Relaxed structures from a DFT study of N on O's site in Y3Al5O12 (Ia-3d)

They can include metastable forms and reference structures, such as a clean host or a free molecule. Learned potentials proposed many of the starting structures, and made any amorphous part.

A periodic cell (Al20NO47Y12, charge -1), relaxed in r2SCAN:
80
Lattice="6.0052 6.0052 -6.0052 6.0052 6.0052 6.0052 6.0052 -6.0052 -6.0052" pbc="T T T"
O 11.644 0.607 -10.221
Al 10.514 0.002 -9.001
O 13.227 2.408 -8.648
O 9.368 1.217 -8.425
Al 12.011 3.018 -7.518
O 8.414 3.363 -7.221
O 7.777 -0.372 -6.628
O 11.357 1.794 -6.451
O 6.612 -4.218 -6.379
O 12.626 4.206 -6.368
Al 8.986 -1.511 -6.025
Al 12.008 0.022 -5.969
Y 9.021 1.491 -6.008
Al 9.012 4.494 -6.002
Y 15.015 4.506 -6.018
Al 6.013 5.998 -6.005
Al 12.015 5.992 -5.998
O 6.606 1.789 -5.643
O 10.191 -0.389 -5.439
O 7.803 5.633 -5.393
O 13.805 6.378 -5.407
O 8.396 -2.64 -4.802
O 14.461 2.655 -4.795
O 9.608 3.363 -4.79
Y 6.009 -3.003 -4.511
Y 12.03 2.898 -4.503
Al 6.008 2.998 -4.504
O 6.386 -0.596 -4.225
N 12.346 0.661 -4.22
O 11.642 5.433 -4.217
O 8.64 1.218 -3.612
O 15.389 4.793 -3.597
O 9.375 7.228 -3.609
O 4.801 2.392 -3.372
O 7.222 3.607 -3.375
O 13.225 8.408 -3.377
Al 9.011 -2.994 -3.007
Y 4.506 -0.007 -3.001
Al 7.522 -0.003 -3.004
Y 10.564 0.032 -3.025
Al 3.01 2.995 -3.004
Al 9.011 3.008 -3.005
Y 7.505 6.013 -2.991
Al 10.506 6.011 -3.006
Y 13.506 5.994 -3.012
O 4.797 -2.388 -2.652
O 10.765 2.44 -2.599
O 13.236 3.6 -2.632
O 8.635 -1.227 -2.4
O 2.669 1.205 -2.374
O 9.371 4.798 -2.403
O 6.383 0.591 -1.786
O 5.639 5.395 -1.786
O 11.633 6.61 -1.786
Y 6.009 3.003 -1.505
Al 12.013 3.007 -1.505
Y 12.015 9.025 -1.505
O 8.398 2.633 -1.216
O 3.608 3.366 -1.222
O 9.616 8.635 -1.219
O 7.809 6.379 -0.654
O 4.227 -0.385 -0.599
O 10.234 0.372 -0.594
O 11.411 4.221 -0.367
Y 3.01 1.493 -0.009
Al 9.015 1.504 -0.007
Y 8.989 4.508 0.006
Al 12.007 6.008 -0.006
Al 9.004 7.504 -0.001
O 6.627 4.196 0.343
O 5.4 1.787 0.362
O 11.403 10.221 0.382
O 10.22 6.37 0.605
O 9.614 2.635 1.209
Al 6.008 3.008 1.493
O 8.65 4.785 2.411
O 4.791 3.597 2.626
Al 9.008 3.007 2.999
Al 7.494 6.025 2.989
O 6.405 5.37 4.256

A periodic cell (Al20NO47Y12, charge +1), relaxed in r2SCAN:
80
Lattice="6.0052 6.0052 -6.0052 6.0052 6.0052 6.0052 6.0052 -6.0052 -6.0052" pbc="T T T"
O 11.619 0.582 -10.248
Al 10.483 -0.045 -9.053
Al 14.999 3.008 -8.989
Al 9.005 -3.004 -8.825
O 13.234 2.416 -8.644
O 9.366 1.182 -8.447
Al 12.035 3.029 -7.51
O 8.4 3.364 -7.231
O 7.828 -0.362 -6.583
O 6.612 -4.216 -6.371
O 11.365 1.822 -6.421
O 12.681 4.226 -6.358
Al 12.059 0.053 -6.079
Al 6.011 -0.002 -6
Y 9.015 1.512 -6.023
Al 9.006 4.507 -6.028
Y 15.043 4.579 -6.041
Al 9.054 -1.46 -5.931
O 6.59 1.791 -5.63
O 7.799 5.644 -5.434
O 13.807 6.392 -5.391
O 10.303 -0.321 -5.326
O 8.425 -2.612 -4.76
O 13.899 1.987 -4.75
O 9.569 3.378 -4.793
Y 6.011 -2.998 -4.505
Al 5.969 3.011 -4.516
Y 11.86 3.099 -4.514
N 12.818 0.911 -4.375
O 6.381 -0.601 -4.217
O 11.637 5.438 -4.213
O 15.338 4.699 -3.664
O 8.636 1.223 -3.617
O 9.37 7.225 -3.567
O 4.711 2.427 -3.41
O 7.189 3.597 -3.377
O 13.231 8.412 -3.376
Y 7.491 5.969 -3.051
Al 3.018 -3.009 -3.009
Y 4.531 -0.017 -2.993
Al 7.509 0.017 -3.007
Y 10.498 0.026 -2.999
Al 8.979 2.998 -3
Al 10.503 6.007 -2.984
Y 13.5 6.008 -2.999
O 4.805 -2.395 -2.634
O 10.769 2.378 -2.622
O 13.229 3.588 -2.649
O 8.668 -1.179 -2.393
O 9.393 4.759 -2.428
O 2.711 1.223 -2.268
O 6.381 0.619 -1.788
O 5.594 5.384 -1.811
O 11.642 6.618 -1.777
Y 6.006 3.024 -1.49
Al 12.009 2.986 -1.509
Y 12.036 9.004 -1.5
O 8.38 2.637 -1.214
O 3.639 3.417 -1.146
O 9.54 8.667 -1.107
O 7.807 6.274 -0.793
O 4.253 -0.392 -0.583
O 10.209 0.38 -0.62
O 11.425 4.219 -0.382
Al 8.954 7.382 -0.088
Al 6.022 0.021 0.001
Al 12.023 0.019 -0.016
Al 9.001 1.522 0.001
Y 9.016 4.473 0
Y 3.043 1.506 0.06
O 11.412 10.245 0.338
O 5.408 1.802 0.378
O 6.597 4.252 0.394
O 10.206 6.353 0.585
O 9.627 2.637 1.21
Al 6.001 3.021 1.516
O 8.68 4.785 2.439
O 4.78 3.59 2.677
Al 7.603 6.036 3.059
O 6.364 5.44 4.157

A periodic cell (Al20NO47Y12, charge +1, atomic moments summing to 1.5 μB), relaxed in r2SCAN:
80
Lattice="6.0052 6.0052 -6.0052 6.0052 6.0052 6.0052 6.0052 -6.0052 -6.0052" pbc="T T T"
O 11.634 0.599 -10.234
Al 8.992 -3.005 -8.993
Al 10.488 -0.009 -9.043
Al 9.018 2.98 -8.999
O 13.222 2.381 -8.642
O 9.374 1.201 -8.402
Al 12.015 3 -7.514
O 8.397 3.371 -7.214
O 7.788 -0.37 -6.603
O 6.605 -4.236 -6.382
O 11.398 1.806 -6.358
O 12.616 4.235 -6.397
Al 11.951 0.001 -6.136
Al 9.003 -1.497 -5.996
Y 8.982 1.503 -6.001
Al 9.008 4.503 -6.003
Y 15.003 4.491 -5.986
Al 17.998 6 -5.994
O 6.597 1.775 -5.627
O 10.231 -0.355 -5.39
O 7.787 5.633 -5.411
O 13.788 6.372 -5.398
O 8.404 -2.631 -4.782
O 14.342 2.579 -4.767
O 9.603 3.373 -4.783
Y 6.001 -3.013 -4.511
Al 5.992 2.994 -4.503
Y 11.959 3.158 -4.521
O 6.368 -0.616 -4.22
O 11.632 5.416 -4.222
O 8.633 1.203 -3.609
O 15.359 4.776 -3.627
O 9.372 7.21 -3.6
O 4.773 2.395 -3.371
O 7.213 3.591 -3.372
O 13.217 8.407 -3.363
Y 10.429 -0.063 -2.96
Y 4.521 -0.006 -3.01
Al 7.492 -0.002 -3.008
Al 8.996 2.984 -3.005
Y 7.511 5.98 -3.039
Al 10.5 6.001 -2.99
Y 13.507 6.013 -2.991
Al 8.992 8.988 -2.996
O 10.838 2.317 -2.689
O 4.796 -2.412 -2.637
O 13.208 3.61 -2.64
O 8.62 -1.219 -2.39
O 9.385 4.765 -2.403
O 2.658 1.215 -2.336
O 6.369 0.619 -1.796
O 5.619 5.386 -1.834
O 11.635 6.603 -1.783
Y 5.992 2.998 -1.506
Al 12.006 2.976 -1.511
Y 11.992 8.976 -1.487
O 8.41 2.626 -1.22
O 3.603 3.384 -1.21
O 9.593 8.635 -1.2
O 4.221 -0.373 -0.599
O 10.204 0.352 -0.606
O 7.773 6.364 -0.613
O 11.396 4.197 -0.383
Al 6.006 0.02 -0.013
Y 3.014 1.508 0.024
Al 8.997 1.494 0.002
Y 9.011 4.491 -0.004
Al 12.002 5.989 -0.002
Al 8.992 7.493 0.004
O 5.402 1.798 0.368
O 6.587 4.244 0.388
O 11.396 10.215 0.372
O 10.208 6.36 0.603
O 9.603 2.625 1.215
Al 5.996 3.003 1.512
N 6.567 6.484 1.692
O 8.671 4.766 2.432
O 4.775 3.605 2.645
Al 7.603 5.933 3.17
O 6.337 5.385 4.222

A periodic cell (Al20NO47Y12, charge +3), relaxed in r2SCAN:
80
Lattice="6.0052 6.0052 -6.0052 6.0052 6.0052 6.0052 6.0052 -6.0052 -6.0052" pbc="T T T"
O 11.628 0.641 -10.254
Al 10.524 -0.065 -9.054
Al 9.059 2.768 -8.935
O 13.192 2.398 -8.661
O 9.412 1.111 -8.36
Al 11.999 2.987 -7.509
O 8.434 3.384 -7.276
O 7.809 -0.38 -6.564
O 12.621 4.234 -6.416
O 11.479 1.764 -6.304
Al 9.047 -1.486 -5.968
Al 6.013 -0.003 -5.974
Y 9.004 1.494 -5.969
Al 9.001 4.514 -6.03
Y 14.989 4.486 -5.978
Al 17.921 5.922 -5.933
O 6.618 1.77 -5.638
O 7.781 5.679 -5.467
O 10.312 -0.348 -5.353
O 13.788 6.371 -5.365
O 8.395 -2.636 -4.779
O 9.596 3.371 -4.81
O 14.316 2.517 -4.733
Y 6.01 -2.986 -4.507
Al 6.013 2.966 -4.5
Y 11.966 3.172 -4.548
O 6.337 -0.633 -4.197
O 11.651 5.403 -4.208
O 8.629 1.172 -3.631
O 15.374 4.751 -3.638
O 9.382 7.209 -3.568
O 4.794 2.38 -3.374
O 7.236 3.592 -3.391
O 13.27 8.449 -3.353
Y 7.529 5.976 -3.064
Y 10.403 -0.129 -2.996
Y 4.491 0.03 -2.963
Al 7.475 -0.014 -3.003
Al 3.059 3.027 -2.963
Al 8.991 2.95 -3.049
Al 10.523 6.003 -2.987
Y 13.513 5.967 -2.968
Al 8.983 8.982 -2.971
O 10.89 2.254 -2.74
O 4.728 -2.41 -2.65
O 13.225 3.59 -2.635
O 8.614 -1.228 -2.386
O 9.436 4.724 -2.435
O 2.804 1.29 -2.188
O 5.665 5.367 -1.861
O 6.35 0.615 -1.801
O 11.65 6.586 -1.766
Al 11.932 3.084 -1.558
Y 6.032 2.977 -1.517
Y 11.998 8.98 -1.494
O 8.458 2.587 -1.255
O 3.681 3.429 -1.179
O 9.594 8.639 -1.187
O 7.81 6.352 -0.702
O 4.255 -0.391 -0.584
O 12.632 1.71 -0.644
O 10.188 0.355 -0.548
O 11.387 4.199 -0.361
Y 9.021 4.5 -0.16
Al 6.03 5.953 -0.155
Al 6.031 0.01 -0.006
Al 8.983 1.505 0.038
Al 8.995 7.478 0
Y 3.188 1.536 0.127
O 6.617 4.205 0.322
O 5.446 1.781 0.391
O 11.386 10.188 0.401
O 10.19 6.328 0.64
O 9.529 2.726 1.255
Al 6.043 3.016 1.504
N 7.072 6.308 1.933
O 8.066 5.556 1.95
O 4.786 3.582 2.627
Al 7.19 6.782 3.878
O 6.268 5.373 4.25

A periodic cell (Al20NO47Y12, charge +3, atomic moments summing to 1.5 μB), relaxed in r2SCAN:
80
Lattice="6.0052 6.0052 -6.0052 6.0052 6.0052 6.0052 6.0052 -6.0052 -6.0052" pbc="T T T"
O 11.632 0.653 -10.248
Al 10.519 -0.055 -9.064
Al 9.056 2.777 -8.936
O 13.196 2.395 -8.665
O 9.419 1.122 -8.357
Al 11.999 2.987 -7.517
O 8.437 3.39 -7.273
O 6.635 -4.268 -6.619
O 7.802 -0.381 -6.574
O 12.617 4.23 -6.422
O 11.482 1.752 -6.319
Al 9.037 -1.49 -5.984
Al 6.007 0.001 -5.979
Y 8.997 1.489 -5.97
Al 9.011 4.517 -6.027
Y 14.992 4.487 -5.994
Al 17.901 5.907 -5.904
O 6.62 1.769 -5.639
O 7.788 5.685 -5.46
O 10.308 -0.354 -5.387
O 13.787 6.373 -5.372
O 8.401 -2.633 -4.781
O 14.368 2.589 -4.752
O 9.609 3.368 -4.812
Y 12.003 3.15 -4.552
Y 6.015 -2.978 -4.513
Al 6.015 2.958 -4.494
O 6.346 -0.63 -4.2
O 11.656 5.391 -4.212
O 8.647 1.17 -3.635
O 15.373 4.768 -3.635
O 9.391 7.209 -3.576
O 4.8 2.367 -3.367
O 7.246 3.585 -3.395
O 13.27 8.443 -3.351
Al 9 2.949 -3.056
Y 7.538 5.982 -3.075
Y 10.435 -0.129 -3.019
Y 4.504 0.035 -2.972
Al 7.494 -0.02 -3.008
Al 3.061 3.034 -2.984
Al 10.531 6.002 -2.993
Y 13.514 5.975 -2.975
Al 8.992 8.984 -2.972
O 4.73 -2.404 -2.654
O 10.917 2.246 -2.738
O 13.235 3.597 -2.638
O 8.631 -1.232 -2.393
O 9.436 4.729 -2.433
O 2.78 1.28 -2.217
O 5.667 5.35 -1.897
O 6.362 0.608 -1.807
O 11.652 6.587 -1.771
Al 11.943 3.097 -1.561
Y 6.039 2.961 -1.523
Y 11.992 8.98 -1.491
O 8.465 2.594 -1.26
O 3.679 3.417 -1.186
O 9.6 8.625 -1.198
O 7.789 6.358 -0.666
O 4.256 -0.381 -0.592
O 10.193 0.369 -0.534
O 11.384 4.205 -0.367
Y 9.03 4.508 -0.167
Al 5.988 5.935 -0.22
Al 6.035 0.003 -0.006
Al 8.982 1.512 0.037
Al 8.992 7.488 0.018
Y 3.208 1.544 0.131
O 6.614 4.21 0.3
O 5.458 1.78 0.39
O 11.372 10.18 0.427
O 10.193 6.326 0.638
O 9.52 2.739 1.253
Al 6.055 3.023 1.499
O 7.917 5.512 2.049
N 6.924 6.263 1.993
O 4.799 3.587 2.622
Al 7.183 6.768 3.968
O 6.255 5.37 4.321

A periodic cell (Al20NO47Y12, atomic moments summing to 0.7 μB), relaxed in r2SCAN:
80
Lattice="6.0052 6.0052 -6.0052 6.0052 6.0052 6.0052 6.0052 -6.0052 -6.0052" pbc="T T T"
O 11.641 0.604 -10.225
Al 10.503 -0.003 -9.018
Al 9.013 2.996 -9.01
O 13.232 2.409 -8.647
O 9.369 1.209 -8.416
Al 12.015 3.012 -7.518
O 8.408 3.369 -7.219
O 7.798 -0.367 -6.609
O 6.605 -4.224 -6.38
O 11.376 1.805 -6.411
O 12.623 4.221 -6.379
Al 9.011 -1.498 -6.003
Al 12.002 0.004 -6.041
Y 9.009 1.502 -6.01
Al 9.008 4.503 -6.005
Y 15.007 4.496 -5.993
Al 6.004 6.003 -6
O 6.606 1.787 -5.635
O 10.229 -0.366 -5.389
O 7.794 5.636 -5.403
O 13.797 6.373 -5.399
O 8.407 -2.633 -4.793
O 14.388 2.603 -4.78
O 9.604 3.373 -4.786
Y 6.008 -3.003 -4.514
Al 6.003 3.002 -4.503
Y 11.974 3.034 -4.503
O 6.382 -0.601 -4.219
N 12.435 0.657 -4.246
O 11.636 5.416 -4.216
O 8.639 1.218 -3.609
O 15.376 4.783 -3.615
O 9.377 7.224 -3.603
O 4.787 2.397 -3.374
O 7.218 3.606 -3.371
O 13.224 8.407 -3.375
Y 4.512 -0.007 -3.005
Al 7.512 0.003 -3.005
Y 10.492 0.009 -2.984
Al 9.002 3.005 -2.996
Y 7.51 6.005 -3.007
Al 10.505 6.008 -2.996
Y 13.504 6.002 -3.001
O 4.799 -2.397 -2.648
O 10.774 2.409 -2.619
O 13.221 3.606 -2.632
O 8.652 -1.206 -2.4
O 2.667 1.209 -2.357
O 9.371 4.793 -2.396
O 6.378 0.602 -1.79
O 5.63 5.398 -1.801
O 11.64 6.609 -1.784
Y 6.005 3 -1.502
Al 12.006 3 -1.502
Y 12.013 8.999 -1.503
O 8.397 2.63 -1.213
O 3.607 3.377 -1.214
O 9.611 8.644 -1.211
O 4.226 -0.381 -0.601
O 10.219 0.36 -0.604
O 7.793 6.38 -0.625
O 11.41 4.218 -0.367
Al 6.007 0.003 0
Y 3.012 1.497 0.008
Al 9.006 1.497 -0.003
Y 8.998 4.505 0.003
Al 12.01 6.004 -0.001
Al 9.007 7.503 -0.004
O 6.609 4.205 0.35
O 5.396 1.787 0.365
O 11.405 10.221 0.37
O 10.22 6.371 0.602
O 9.611 2.63 1.209
Al 6.005 3.004 1.496
O 8.661 4.777 2.416
O 4.792 3.612 2.632
Al 3.006 3.004 2.999
Al 9 8.999 3.008
Al 7.546 5.985 3.061
O 6.364 5.384 4.224

A periodic cell (Al20NO47Y12, charge +2, atomic moments summing to 0.7 μB), relaxed in r2SCAN:
80
Lattice="6.0052 6.0052 -6.0052 6.0052 6.0052 6.0052 6.0052 -6.0052 -6.0052" pbc="T T T"
O 11.62 0.592 -10.255
Al 10.478 -0.027 -9.064
Al 14.989 3.01 -8.987
Al 9.039 -2.965 -8.78
O 13.231 2.404 -8.641
O 9.371 1.195 -8.433
Al 12.04 3.02 -7.507
O 8.397 3.377 -7.231
O 7.828 -0.355 -6.589
O 6.625 -4.215 -6.375
O 11.402 1.826 -6.362
O 12.688 4.228 -6.354
Al 12.021 0.019 -6.148
Al 6.013 -0.004 -6.01
Y 9.003 1.519 -6.019
Al 9.004 4.519 -6.032
Y 15.053 4.589 -6.031
Al 9.048 -1.446 -5.921
O 6.591 1.79 -5.631
O 7.797 5.652 -5.441
O 13.809 6.397 -5.389
O 10.307 -0.308 -5.33
O 8.423 -2.601 -4.751
O 13.86 1.879 -4.761
O 9.568 3.388 -4.796
Y 6.012 -2.996 -4.507
Al 5.969 3.011 -4.516
Y 11.807 3.232 -4.521
O 6.371 -0.598 -4.224
O 11.637 5.457 -4.22
O 15.334 4.713 -3.656
O 8.634 1.217 -3.621
O 9.366 7.228 -3.559
O 4.709 2.436 -3.401
O 7.192 3.59 -3.376
O 13.235 8.424 -3.371
Y 7.495 5.953 -3.076
Al 3.024 -3.003 -3.004
Y 4.538 -0.002 -3.003
Al 7.496 0.019 -3.013
Y 10.454 -0.022 -2.987
Al 8.978 2.985 -3.008
Al 10.502 6.016 -2.982
Y 13.506 6.04 -2.996
O 10.832 2.326 -2.68
O 13.239 3.578 -2.687
O 4.808 -2.392 -2.624
O 8.643 -1.181 -2.384
O 9.417 4.742 -2.44
O 2.719 1.253 -2.248
O 6.38 0.634 -1.791
O 5.588 5.381 -1.838
O 11.64 6.628 -1.781
Y 6.017 3.024 -1.489
Al 12.028 2.976 -1.521
Y 12.035 9 -1.495
O 8.402 2.632 -1.224
O 3.654 3.431 -1.12
O 9.535 8.679 -1.111
O 7.802 6.255 -0.814
O 4.258 -0.386 -0.582
O 10.209 0.382 -0.62
O 11.428 4.211 -0.402
Al 8.97 7.361 -0.153
Al 6.029 0.049 -0.01
Al 12.017 0.027 -0.012
Al 9.007 1.523 0.006
Y 9.039 4.469 -0.02
Y 3.056 1.516 0.083
O 11.408 10.247 0.341
O 5.419 1.817 0.378
O 6.599 4.274 0.4
O 10.201 6.356 0.571
O 9.623 2.648 1.212
Al 6.006 3.034 1.521
N 6.965 6.836 1.571
O 8.681 4.806 2.443
O 4.777 3.601 2.677
Al 7.647 6.016 3.166
O 6.348 5.45 4.161

A periodic cell (Al20NO47Y12, charge +5), relaxed in r2SCAN:
80
Lattice="6.0052 6.0052 -6.0052 6.0052 6.0052 6.0052 6.0052 -6.0052 -6.0052" pbc="T T T"
Al 11.997 0.023 -11.98
O 11.623 0.664 -10.247
Al 10.479 0.066 -9.077
Al 9.081 -2.708 -8.841
O 13.24 2.394 -8.593
O 9.369 1.239 -8.364
Al 12.042 2.993 -7.466
O 8.261 3.529 -7.268
O 7.828 -0.361 -6.626
O 6.732 -4.244 -6.417
O 12.607 4.282 -6.353
Al 11.93 -0.077 -6.242
O 11.509 1.774 -6.233
Y 8.97 1.498 -5.989
Y 15.092 4.578 -6.034
Al 9.015 -1.467 -5.936
Al 8.89 4.533 -5.931
O 6.58 1.767 -5.627
O 10.283 -0.324 -5.372
O 13.885 6.411 -5.366
O 7.746 5.646 -5.262
O 9.565 3.399 -4.823
O 8.394 -2.568 -4.717
O 14.197 2.231 -4.735
Y 6.032 -3.009 -4.496
Al 5.945 2.981 -4.499
Y 11.768 3.291 -4.506
O 11.539 5.505 -4.329
O 6.408 -0.61 -4.233
O 15.349 4.843 -3.672
O 8.661 1.205 -3.619
O 9.345 7.241 -3.521
O 4.626 2.408 -3.373
O 7.17 3.536 -3.358
O 13.232 8.416 -3.373
Y 4.599 -0.013 -3.175
Al 8.969 -2.961 -2.962
Al 7.525 0.006 -2.998
Y 10.517 -0.043 -2.976
Al 8.959 2.961 -2.985
Y 7.467 5.947 -3.024
Al 10.474 6.004 -2.993
Y 13.487 6.098 -2.997
O 10.874 2.319 -2.697
O 13.251 3.639 -2.713
O 4.8 -2.426 -2.58
O 9.388 4.736 -2.436
O 8.665 -1.173 -2.341
O 5.542 5.343 -1.885
O 6.328 0.578 -1.788
O 11.622 6.59 -1.799
Y 6.006 2.969 -1.495
Al 12.064 2.968 -1.521
Y 11.919 8.931 -1.487
O 8.395 2.604 -1.219
O 9.571 8.689 -1.155
O 3.456 -0.217 -1.142
O 3.565 3.328 -1.128
O 7.737 6.281 -0.671
O 10.251 0.374 -0.633
O 11.441 4.182 -0.395
Al 9.034 7.346 -0.256
Al 6.231 0.113 0.013
Al 9.073 1.518 -0.021
Y 9.01 4.439 -0.009
Al 12.041 5.958 -0.037
Y 3.026 1.549 0.266
O 5.41 1.762 0.364
O 6.55 4.259 0.37
O 11.371 10.224 0.386
O 10.211 6.345 0.542
O 9.675 2.613 1.197
Al 5.995 3.021 1.514
N 7.705 7.21 1.947
O 8.722 4.73 2.369
O 4.762 3.595 2.648
Al 9.081 2.929 2.923
O 8.133 7.216 3.113
Al 7.997 5.208 3.863
O 6.338 5.369 4.239

A periodic cell (Al20NO47Y12, charge +4, atomic moments summing to 0.8 μB), relaxed in r2SCAN:
80
Lattice="6.0052 6.0052 -6.0052 6.0052 6.0052 6.0052 6.0052 -6.0052 -6.0052" pbc="T T T"
Al 11.993 0.019 -11.974
O 11.617 0.644 -10.235
Al 10.471 0.034 -9.07
Al 14.983 3.034 -8.963
Al 9.04 -2.809 -8.89
O 13.238 2.397 -8.603
O 9.366 1.225 -8.37
Al 12.031 2.994 -7.477
O 8.264 3.533 -7.287
O 7.828 -0.362 -6.618
O 6.704 -4.241 -6.389
O 12.576 4.285 -6.369
O 11.496 1.768 -6.259
Al 9.02 -1.477 -5.956
Y 8.98 1.497 -5.995
Al 8.895 4.524 -5.95
Y 15.078 4.545 -6.022
O 6.596 1.773 -5.634
O 10.287 -0.332 -5.376
O 13.88 6.393 -5.372
O 7.749 5.64 -5.266
O 14.226 2.341 -4.759
O 9.586 3.396 -4.835
O 8.403 -2.568 -4.722
Y 6.017 -3.005 -4.492
Al 5.969 2.988 -4.502
Y 11.831 3.234 -4.499
O 11.552 5.486 -4.318
O 6.4 -0.605 -4.231
O 15.346 4.804 -3.66
O 8.663 1.202 -3.618
O 9.354 7.238 -3.539
O 4.678 2.413 -3.375
O 7.192 3.547 -3.36
O 13.226 8.399 -3.381
Y 4.571 0.029 -3.187
Al 7.521 0.003 -2.999
Y 10.522 -0.037 -2.97
Al 8.979 2.967 -2.986
Y 7.477 5.958 -3.011
Al 10.481 6.002 -2.992
Y 13.49 6.065 -2.992
O 10.842 2.336 -2.676
O 13.226 3.657 -2.684
O 4.793 -2.436 -2.589
O 9.384 4.747 -2.43
O 8.666 -1.177 -2.342
O 5.552 5.337 -1.876
O 6.329 0.579 -1.789
O 11.634 6.587 -1.799
Y 6.003 2.962 -1.507
Al 12.052 2.967 -1.51
Y 11.935 8.938 -1.493
O 8.392 2.606 -1.215
O 3.55 3.312 -1.154
O 9.576 8.668 -1.161
O 3.484 -0.223 -1.129
O 7.742 6.298 -0.654
O 10.243 0.359 -0.627
O 11.433 4.185 -0.385
Al 5.939 5.934 -0.228
Al 9.004 7.392 -0.155
Al 6.217 0.098 0.014
Al 9.065 1.51 -0.02
Y 9.009 4.455 -0.002
Al 12.037 5.963 -0.033
Y 3.013 1.546 0.249
O 5.405 1.757 0.363
O 6.549 4.255 0.369
O 11.377 10.221 0.382
O 10.218 6.349 0.543
O 9.667 2.604 1.197
Al 5.996 3.014 1.51
N 7.566 7.314 1.975
O 8.722 4.714 2.359
O 4.77 3.599 2.647
Al 9.064 2.938 2.933
O 8.241 7.199 3.118
Al 8.008 5.327 3.816
O 6.346 5.383 4.24

A periodic cell (Al20NO47Y12, charge +3, atomic moments summing to 1.5 μB), relaxed in r2SCAN:
80
Lattice="6.0052 6.0052 -6.0052 6.0052 6.0052 6.0052 6.0052 -6.0052 -6.0052" pbc="T T T"
O 11.617 0.607 -10.268
Al 10.466 -0.017 -9.101
Al 9.035 2.988 -9.004
Al 9.061 -2.927 -8.764
O 13.233 2.387 -8.632
O 9.377 1.194 -8.419
Al 12.051 2.996 -7.486
O 8.389 3.394 -7.237
O 7.821 -0.358 -6.595
O 6.628 -4.216 -6.384
Al 11.944 -0.053 -6.266
O 11.469 1.777 -6.296
O 12.685 4.212 -6.339
Al 6.021 -0.016 -6.013
Y 8.969 1.525 -6.01
Al 9.002 4.528 -6.034
Y 15.046 4.583 -6.029
Al 9.033 -1.451 -5.921
O 6.589 1.79 -5.635
O 7.791 5.66 -5.455
O 10.3 -0.303 -5.353
O 13.808 6.394 -5.39
O 9.557 3.396 -4.797
O 8.409 -2.597 -4.749
Y 6.012 -3.002 -4.505
Al 5.971 3.018 -4.523
Y 11.757 3.292 -4.503
O 6.37 -0.602 -4.225
O 11.627 5.481 -4.221
O 15.325 4.722 -3.662
O 8.63 1.216 -3.628
O 9.359 7.231 -3.563
O 4.711 2.44 -3.402
O 7.199 3.59 -3.384
O 13.234 8.434 -3.378
Y 7.493 5.953 -3.103
Al 8.978 -2.988 -2.995
Y 4.565 -0.006 -3.003
Al 7.495 0.016 -3.017
Y 10.431 -0.028 -2.983
Al 8.969 2.985 -3.003
Al 10.494 6.025 -2.982
Y 13.5 6.051 -3
O 10.824 2.328 -2.685
O 13.239 3.569 -2.702
O 4.809 -2.414 -2.598
O 8.631 -1.185 -2.381
O 9.403 4.756 -2.429
O 2.727 1.26 -2.255
O 5.58 5.345 -1.905
O 6.384 0.629 -1.792
O 11.627 6.633 -1.778
Y 6.028 2.992 -1.505
Al 12.027 2.974 -1.524
Y 12.024 8.999 -1.505
O 8.394 2.634 -1.22
O 3.665 3.436 -1.111
O 9.559 8.692 -1.147
O 7.763 6.277 -0.752
O 4.258 -0.378 -0.587
O 10.202 0.382 -0.626
O 11.426 4.206 -0.404
Al 9.052 7.331 -0.252
Al 12.004 0.04 -0.013
Al 6.032 0.057 -0.011
Al 9.003 1.523 0.007
Y 9.037 4.452 -0.012
Y 3.059 1.527 0.096
O 11.41 10.253 0.332
O 5.426 1.824 0.372
O 6.576 4.31 0.401
O 10.212 6.343 0.564
O 9.62 2.645 1.218
O 8.014 7.997 1.239
Al 5.999 3.046 1.516
N 7.185 7.105 1.663
O 8.687 4.809 2.43
O 4.768 3.614 2.663
Al 7.702 5.958 3.258
O 6.328 5.465 4.136
